Tetragonal Pd3Si from first principles

The starting structure is a calculated one from the Alexandria database (agm003296480).

The geometry is from r2SCAN (our DFT code, 500 eV cutoff) under symmetry constraints. Values from PBEsol (our DFT code), the machine-learned potential MACE-MPA-0 and the hybrid HSE06 (our DFT code) follow a separate relaxation.

Computing times, on virtual CPUs of a shared AMD EPYC server
Method | k-points | One run
r2SCAN (our DFT code) | 7×7×7 | 2 min on 4 CPUs
r2SCAN (VASP) | 7×7×7 | not given
PBEsol (our DFT code) | 7×7×7 | 2.5 min on 1 CPU
r2SCAN (our DFT code, second run) | 7×7×7 | 76 s on 2 CPUs
HSE06 (our DFT code) | 7×7×7 | 1.7 min on 16 CPUs
HISS (our DFT code) | 7×7×7 | 1.9 min on 16 CPUs
MACE-MPA-0 | n/a | under 1 s on 1 CPU
One run is the wall time to compute the 16-atom cell from scratch, at fixed geometry with those k-points, plus any analysis of its bands, orbitals and charges, which differs between methods.

HSE06 tends to make a metal's bands too wide and its moments too large, so a GGA is often nearer to measurement. The density of states is a broadened average over interpolated bands, and can be 20% or more from the value at the Fermi level itself. The k-mesh alone can make changes of about 3% in the density of states, so its trend here is hardly resolved.

data_Pd3Si
_symmetry_space_group_name_H-M 'I-4'
_symmetry_Int_Tables_number 82
_cell_length_a 9.812
_cell_length_b 9.812
_cell_length_c 4.756
_cell_angle_alpha 90
_cell_angle_beta 90
_cell_angle_gamma 90
loop_
_atom_site_label
_atom_site_fract_x
_atom_site_fract_y
_atom_site_fract_z
Si1 0.041 0.2146 0.2665
Pd1 0.0284 0.1352 0.7714
Pd2 0.3895 0.0798 0.0028
Pd3 0.2215 0.3247 0.0019

At 0 K, PBEsol finds no imaginary vibration at the zone centre.

Property | Method and value
Formation energy (eV/atom) | r2SCAN gives −0.588, PBEsol gives −0.630, MACE-MPA-0 gives −0.589, HSE06 gives −0.743
Bulk modulus (GPa) | PBEsol gives 200, MACE-MPA-0 gives 160
Density of states within 0.4 eV of E_F (states/eV per atom) | r2SCAN gives 0.39, PBEsol gives 0.43, HSE06 gives 0.31
Shear modulus (GPa) | PBEsol gives 38, MACE-MPA-0 gives 29

A sample of this composition has been made, with a cell that fits Pnma (quoted by Materials Cloud (n.d.)).